Crystal record: La2NiSiS6 (P4/mmm)

The starting structure is that of LaCoO3 (Pm-3m), with Co replaced by equal parts of Ni and Si and O replaced by S in one ordered arrangement.

Method
The geometry is from PBEsol (420 eV cutoff) under symmetry constraints. Values from the machine-learned potential MACE-MPA-0 and r2SCAN follow a separate relaxation.

Computing times, on virtual CPUs of a shared Intel Xeon (Granite Rapids) server
Method | k-points | One run
PBEsol | 7×7×4 | 56 s on 1 CPU
r2SCAN | 7×7×4 | 2.7 min on 1 CPU
MACE-MPA-0 | n/a | under 1 s on 1 CPU
One run is the wall time to compute the 10-atom cell from scratch, at fixed geometry with those k-points, plus any analysis of its bands, orbitals and charges, which differs between methods.

A machine-learned potential finds that this structure, once disturbed, distorts and gains at least 172 meV per atom. The density of states is a broadened average over interpolated bands, and can be 20% or more from the value at the Fermi level itself. PBEsol: This metal's phonons change too much with the k-mesh or smearing to give. The properties listed below are for a state with no moment on Ni. The formation energy's elemental references include the S8 molecule.

Structure
Tetragonal, P4/mmm (No. 123), with a = 4.531 Å, c = 9.032 Å
Si 1b (0, 0, 1/2)
S 2g (0, 0, 0.250), 2f (0, 1/2, 0), 2e (0, 1/2, 1/2)
Ni 1a (0, 0, 0)
La 2h (1/2, 1/2, 0.235)

Properties
Formation energy (eV/atom): PBEsol gives −1.208, MACE-MPA-0 gives −1.097, r2SCAN gives −1.317
Volume per atom (Å³): PBEsol gives 18.54, MACE-MPA-0 gives 19.43, r2SCAN gives 19.25
Density of states at E_F (states/eV per atom): PBEsol gives 0.32, r2SCAN gives 0.25

It has no band gap in PBEsol, and the states at the Fermi level are mainly S p and Ni d.

Stability
At 0 K, PBEsol finds it unstable, with imaginary vibration at the zone centre (down to 123i cm⁻¹).